Relaxed structures: NiAl2

In NiAl2, every Ni atom was replaced by Co, Cu or Pt. Each began in the structure of NiAl2, and the atoms and the lattice relaxed within its symmetry.

NiAl2 (P-3m1), relaxed in revPBE (GPAW):
{"group": "P-3m1", "cell": {"a": 2.823, "c": 6.141}, "sites": [["Al", "2d", "1/3", "2/3", 0.3076], ["Ni", "1a", 0, 0, 0]]}

CoAl2 (P-3m1), spin-polarized, relaxed in revPBE (GPAW):
{"group": "P-3m1", "cell": {"a": 2.801, "c": 6.167}, "sites": [["Al", "2d", "1/3", "2/3", 0.3045], ["Co", "1a", 0, 0, 0]]}

CuAl2 (P-3m1), relaxed in revPBE (GPAW):
{"group": "P-3m1", "cell": {"a": 2.881, "c": 6.278}, "sites": [["Al", "2d", "1/3", "2/3", 0.3187], ["Cu", "1a", 0, 0, 0]]}

PtAl2 (P-3m1), relaxed in PBEsol (VASP):
{"group": "P-3m1", "cell": {"a": 2.916, "c": 6.215}, "sites": [["Al", "2d", "1/3", "2/3", 0.3191], ["Pt", "1a", 0, 0, 0]]}

PtAl2 (P-3m1), relaxed in revPBE (GPAW):
{"group": "P-3m1", "cell": {"a": 2.966, "c": 6.28}, "sites": [["Al", "2d", "1/3", "2/3", 0.3195], ["Pt", "1a", 0, 0, 0]]}

CuAl2 (P-3m1), held on the lattice of NiAl2, relaxed in revPBE (GPAW):
{"group": "P-3m1", "cell": {"a": 2.823, "c": 6.141}, "sites": [["Al", "2d", "1/3", "2/3", 0.3194], ["Cu", "1a", 0, 0, 0]]}
